Relaxed structures: Ba3GaN3

Films of Ba3GaN3 with (0001) faces were cut to different thicknesses. Each has the bulk's composition, and bare surfaces. Indices refer to the conventional cell of the ordered crystal (P63/m). The in-plane lattice was held at the bulk's, and all atoms relaxed.

Ba3GaN3 (P63/m), relaxed in PBEsol (Quantum ESPRESSO):
{"group": "P6_3/m", "cell": {"a": 7.94, "c": 5.713}, "sites": [["Ba", "6h", 0.0702, 0.3608, 0.75], ["Ga", "2c", "1/3", "2/3", 0.25], ["N", "6h", 0.1051, 0.4152, 0.25]]}

The (0001) surface of Ba3GaN3 (P63/m), 5.7 Å film, relaxed in PBEsol (Quantum ESPRESSO):
14
Lattice="7.9395 0 0 -3.9697 6.8758 0 0 0 15.848" pbc="T T F"
Ba 5.346 0.42 6.494
Ba 1.66 2.036 6.494
Ba 4.903 4.42 6.494
Ga 0 4.584 6.682
N -0.811 2.849 6.756
N 1.908 4.749 6.756
N -1.097 6.154 6.756
N 5.067 0.722 9.092
N 2.062 2.127 9.092
N 4.781 4.027 9.092
Ga 3.97 2.292 9.166
Ba -0.933 2.456 9.354
Ba 2.309 4.84 9.354
Ba -1.376 6.456 9.354

The (0001) surface of Ba3GaN3 (P63/m), 8.5 Å film, relaxed in PBEsol (Quantum ESPRESSO):
21
Lattice="7.9395 0 0 -3.9697 6.8758 0 0 0 18.6961" pbc="T T F"
Ba 5.374 0.411 6.532
Ba 1.639 2.016 6.532
Ba 4.896 4.448 6.532
Ga 0 4.584 6.482
N -0.863 2.876 6.611
N 1.911 4.69 6.611
N -1.048 6.186 6.611
N 5.081 0.727 9.348
N 2.059 2.112 9.348
Ga 3.97 2.292 9.348
Ba -0.869 2.496 9.348
N 4.77 4.037 9.348
Ba 2.243 4.875 9.348
Ba -1.374 6.38 9.348
N -0.863 2.876 12.085
N 1.911 4.69 12.085
N -1.048 6.186 12.085
Ba 5.374 0.411 12.164
Ba 1.639 2.016 12.164
Ba 4.896 4.448 12.164
Ga 0 4.584 12.214

The (0001) surface of Ba3GaN3 (P63/m), 11.4 Å film, relaxed in PBEsol (Quantum ESPRESSO):
28
Lattice="7.9395 0 0 -3.9697 6.8758 0 0 0 21.5441" pbc="T T F"
Ba 5.36 0.417 6.502
Ba 1.651 2.025 6.502
Ba 4.898 4.433 6.502
Ga 0 4.584 6.552
N -0.834 2.862 6.664
N 1.908 4.722 6.664
N -1.074 6.167 6.664
N 5.071 0.726 9.214
N 2.063 2.122 9.214
Ga 3.97 2.292 9.206
N 4.776 4.029 9.214
Ba -0.878 2.487 9.352
Ba 2.255 4.872 9.352
Ba -1.377 6.393 9.352
Ba 5.347 0.483 12.192
Ba 1.715 2.004 12.192
Ba 4.848 4.389 12.192
N -0.806 2.847 12.33
Ga 0 4.584 12.338
N 1.907 4.754 12.33
N -1.101 6.15 12.33
N 5.043 0.708 14.88
N 2.062 2.154 14.88
N 4.804 4.014 14.88
Ga 3.97 2.292 14.992
Ba -0.929 2.442 15.042
Ba 2.319 4.85 15.042
Ba -1.39 6.459 15.042

The (0001) surface of Ba3GaN3 (P63/m), 14.2 Å film, relaxed in PBEsol (Quantum ESPRESSO):
35
Lattice="7.9395 0 0 -3.9697 6.8758 0 0 0 24.3921" pbc="T T F"
Ba 5.363 0.416 6.505
Ba 1.648 2.023 6.505
Ba 4.898 4.437 6.505
Ga 0 4.584 6.512
N -0.845 2.867 6.631
N 1.909 4.71 6.631
N -1.064 6.174 6.631
N 5.073 0.726 9.263
N 2.061 2.12 9.263
Ga 3.97 2.292 9.255
Ba -0.871 2.485 9.338
N 4.775 4.031 9.263
Ba 2.253 4.879 9.338
Ba -1.382 6.388 9.338
Ba 5.35 0.477 12.196
Ba 1.707 2.004 12.196
N -0.825 2.862 12.196
Ba 4.851 4.395 12.196
Ga 0 4.584 12.196
N 1.904 4.731 12.196
N -1.079 6.159 12.196
N 5.073 0.726 15.13
N 2.061 2.12 15.13
Ga 3.97 2.292 15.137
Ba -0.871 2.485 15.054
N 4.775 4.031 15.13
Ba 2.253 4.879 15.054
Ba -1.382 6.388 15.054
N -0.845 2.867 17.761
N 1.909 4.71 17.761
N -1.064 6.174 17.761
Ba 5.363 0.416 17.887
Ba 1.648 2.023 17.887
Ba 4.898 4.437 17.887
Ga 0 4.584 17.881
